Relaxed structures: Bi4Te3

Films of Bi4Te3 with (11-20) faces were cut to different thicknesses. Each has the bulk's composition, and bare surfaces. The in-plane lattice was held at the bulk's, and all atoms relaxed.

The (11-20) surface of Bi4Te3 (R-3m), 4.5 Å film, relaxed in PBEsol (VASP):
14
Lattice="14.0583 -0.0188 0 -1.3929 7.5653 0 0 0 15.2416" pbc="T T F"
Te -0.696 3.783 6.219
Bi 7.266 2.528 6.425
Bi 5.399 5.019 6.425
Bi 1.598 1.366 7.002
Bi 11.067 6.18 7.002
Te 9.95 0.251 7.182
Te 2.715 7.296 7.182
Te 3.412 3.513 8.06
Te 9.254 4.033 8.06
Bi 11.764 2.398 8.24
Bi 0.902 5.149 8.24
Bi 6.096 1.236 8.816
Bi 6.57 6.31 8.816
Te 0 0 9.023

The (11-20) surface of Bi4Te3 (R-3m), 6.7 Å film, relaxed in PBEsol (VASP):
21
Lattice="14.0583 -0.0188 0 -1.3929 7.5653 0 0 0 17.4831" pbc="T T F"
Te 10.38 0.699 6.499
Bi 1.558 1.419 6.493
Te -0.696 3.783 6.528
Bi 11.107 6.128 6.493
Te 2.285 6.847 6.499
Bi 7.353 2.636 7.254
Bi 5.313 4.91 7.254
Te 0 0 8.742
Bi 5.416 0.444 8.742
Bi 11.788 2.359 8.742
Te 2.964 2.81 8.742
Te 9.701 4.736 8.742
Bi 0.877 5.187 8.742
Bi 7.249 7.103 8.742
Bi 7.353 2.636 10.229
Bi 5.313 4.91 10.229
Te 10.38 0.699 10.985
Bi 1.558 1.419 10.991
Te -0.696 3.783 10.955
Bi 11.107 6.128 10.991
Te 2.285 6.847 10.985

The (11-20) surface of Bi4Te3 (R-3m), 9.0 Å film, relaxed in PBEsol (VASP):
28
Lattice="14.0583 -0.0188 0 -1.3929 7.5653 0 0 0 19.7247" pbc="T T F"
Te 10.259 0.519 6.63
Te 2.406 7.027 6.63
Bi 1.919 1.627 6.705
Te -0.696 3.783 6.713
Bi 10.746 5.92 6.705
Bi 7.537 2.843 6.796
Bi 5.128 4.703 6.796
Bi 11.759 2.204 8.643
Bi 0.906 5.342 8.643
Te 0 0 8.664
Bi 5.988 1.094 8.701
Te 3.287 3.311 8.705
Te 9.378 4.236 8.705
Bi 6.677 6.453 8.701
Te 10.075 0.453 11.02
Bi 7.374 2.67 11.023
Bi 5.291 4.876 11.023
Te 2.59 7.093 11.02
Bi 1.603 1.56 11.082
Te -0.696 3.783 11.061
Bi 11.063 5.987 11.082
Bi 5.825 0.921 12.929
Bi 6.841 6.626 12.929
Te 0 0 13.012
Bi 11.442 2.137 13.019
Bi 1.223 5.409 13.019
Te 3.103 3.245 13.095
Te 9.562 4.302 13.095

The (11-20) surface of Bi4Te3 (R-3m), 11.2 Å film, relaxed in PBEsol (VASP):
35
Lattice="14.0583 -0.0188 0 -1.3929 7.5653 0 0 0 21.9663" pbc="T T F"
Te 10.27 0.548 6.595
Te -0.696 3.783 6.617
Te 2.396 6.998 6.595
Bi 1.877 1.662 6.667
Bi 10.789 5.884 6.667
Bi 7.517 2.865 6.907
Bi 5.148 4.682 6.907
Te 0 0 8.592
Bi 11.709 2.195 8.629
Bi 0.956 5.351 8.629
Bi 5.903 1.023 8.752
Te 3.212 3.213 8.807
Te 9.453 4.333 8.807
Bi 6.762 6.524 8.752
Te 10.222 0.549 10.983
Bi 1.587 1.442 10.983
Bi 7.312 2.614 10.983
Te -0.696 3.783 10.983
Bi 5.353 4.932 10.983
Bi 11.078 6.105 10.983
Te 2.443 6.998 10.983
Bi 5.903 1.023 13.214
Te 3.212 3.213 13.159
Te 9.453 4.333 13.159
Bi 6.762 6.524 13.214
Bi 11.709 2.195 13.337
Bi 0.956 5.351 13.337
Te 0 0 13.374
Bi 7.517 2.865 15.059
Bi 5.148 4.682 15.059
Bi 1.877 1.662 15.299
Te -0.696 3.783 15.349
Bi 10.789 5.884 15.299
Te 10.27 0.548 15.372
Te 2.396 6.998 15.372
